Relaxed structures: InGa2Al3As6

Biaxial strain was applied to InGa2Al3As6 in the (001) plane. Positive strain is tensile. Indices refer to the conventional cell of the ordered crystal (Cm). The atoms and the rest of the lattice relaxed, so that the only stress is the imposed one.

InGa2Al3As6 (Cm), relaxed in PBEsol (GPAW):
{"group": "Cm", "cell": {"a": 21.13, "b": 4.069, "c": 7.036, "beta": 109.4}, "sites": [["Al", "2a", 0.0013, 0, 0.0033], ["Al", "2a", 0.0019, 0.5, 0.5], ["Al", "2a", 0.3333, 0, 0.9992], ["As", "2a", 0.0404, 0.5, 0.8728], ["As", "2a", 0.0418, 0, 0.3764], ["As", "2a", 0.2026, 0.5, 0.3688], ["As", "2a", 0.2086, 0, 0.8757], ["As", "2a", 0.3773, 0.5, 0.8917], ["As", "2a", 0.3795, 0, 0.3648], ["Ga", "2a", 0.165, 0.5, 0.9958], ["Ga", "2a", 0.1651, 0, 0.5008], ["In", "2a", 0.3331, 0.5, 0.5007]]}

InGa2Al3As6 (Cm), -0.5% biaxial strain in the (001) plane, relaxed in PBEsol (GPAW):
{"group": "Cm", "cell": {"a": 21.024, "b": 4.048, "c": 7.049, "beta": 109.25}, "sites": [["Al", "2a", 0.0015, 0, 0.0041], ["Al", "2a", 0.0019, 0.5, 0.5006], ["Al", "2a", 0.3333, 0, 0.9998], ["As", "2a", 0.0403, 0.5, 0.8724], ["As", "2a", 0.0417, 0, 0.376], ["As", "2a", 0.2025, 0.5, 0.368], ["As", "2a", 0.2085, 0, 0.8749], ["As", "2a", 0.3773, 0.5, 0.8912], ["As", "2a", 0.3794, 0, 0.3642], ["Ga", "2a", 0.1651, 0.5, 0.996], ["Ga", "2a", 0.1652, 0, 0.5012], ["In", "2a", 0.3332, 0.5, 0.5016]]}

InGa2Al3As6 (Cm), -1% biaxial strain in the (001) plane, relaxed in PBEsol (GPAW):
{"group": "Cm", "cell": {"a": 20.919, "b": 4.028, "c": 7.063, "beta": 109.11}, "sites": [["Al", "2a", 0.0016, 0, 0.0049], ["Al", "2a", 0.002, 0.5, 0.5013], ["Al", "2a", 0.3333, 0, 0.0004], ["As", "2a", 0.0402, 0.5, 0.8719], ["As", "2a", 0.0417, 0, 0.3756], ["As", "2a", 0.2025, 0.5, 0.3672], ["As", "2a", 0.2085, 0, 0.8741], ["As", "2a", 0.3773, 0.5, 0.8908], ["As", "2a", 0.3794, 0, 0.3635], ["Ga", "2a", 0.1651, 0.5, 0.9963], ["Ga", "2a", 0.1653, 0, 0.5015], ["In", "2a", 0.3333, 0.5, 0.5026]]}

InGa2Al3As6 (Cm), -1.5% biaxial strain in the (001) plane, relaxed in PBEsol (GPAW):
{"group": "Cm", "cell": {"a": 20.813, "b": 4.008, "c": 7.077, "beta": 108.96}, "sites": [["Al", "2a", 0.0017, 0, 0.0057], ["Al", "2a", 0.002, 0.5, 0.502], ["Al", "2a", 0.3333, 0, 0.001], ["As", "2a", 0.0401, 0.5, 0.8714], ["As", "2a", 0.0416, 0, 0.3752], ["As", "2a", 0.2024, 0.5, 0.3664], ["As", "2a", 0.2084, 0, 0.8733], ["As", "2a", 0.3772, 0.5, 0.8903], ["As", "2a", 0.3793, 0, 0.3628], ["Ga", "2a", 0.1651, 0.5, 0.9965], ["Ga", "2a", 0.1654, 0, 0.5019], ["In", "2a", 0.3334, 0.5, 0.5037]]}

InGa2Al3As6 (Cm), -1.5% biaxial strain in the (001) plane, other dimensions held, relaxed in PBEsol (GPAW):
{"group": "Cm", "cell": {"a": 20.813, "b": 4.008, "c": 7.025, "beta": 109.13}, "sites": [["Al", "2a", 0.0016, 0, 0.0051], ["Al", "2a", 0.002, 0.5, 0.5014], ["Al", "2a", 0.3332, 0, 0.0001], ["As", "2a", 0.0402, 0.5, 0.8718], ["As", "2a", 0.0417, 0, 0.3757], ["As", "2a", 0.2024, 0.5, 0.367], ["As", "2a", 0.2084, 0, 0.8741], ["As", "2a", 0.3773, 0.5, 0.891], ["As", "2a", 0.3794, 0, 0.3633], ["Ga", "2a", 0.1651, 0.5, 0.9961], ["Ga", "2a", 0.1653, 0, 0.5016], ["In", "2a", 0.3333, 0.5, 0.5028]]}
